Relaxed structures: Ag3In

In Ag3In, every In atom was replaced by Sn or Au. Each began in the structure of Ag3In, and the atoms and the lattice relaxed within its symmetry.

Ag3In (Cmmm), unstable to distortion according to a learned potential, relaxed in PBEsol (VASP):
{"group": "Cmmm", "cell": {"a": 3.12, "b": 4.957, "c": 9.5}, "sites": [["Ag", "2d", 0, 0, 0.5], ["Ag", "4l", 0, 0.5, 0.2581], ["In", "2a", 0, 0, 0]]}

Ag3Au (P4/mmm), relaxed in PBEsol (VASP):
{"group": "P4/mmm", "cell": {"a": 2.854, "c": 8.196}, "sites": [["Ag", "1b", 0, 0, 0.5], ["Ag", "2h", 0.5, 0.5, 0.2511], ["Au", "1a", 0, 0, 0]]}

Ag3Au (Cmmm), held on the lattice of Ag3In, relaxed in PBEsol (VASP):
{"group": "Cmmm", "cell": {"a": 3.12, "b": 4.956, "c": 9.5}, "sites": [["Ag", "2d", 0, 0, 0.5], ["Ag", "4l", 0, 0.5, 0.2505], ["Au", "2a", 0, 0, 0]]}
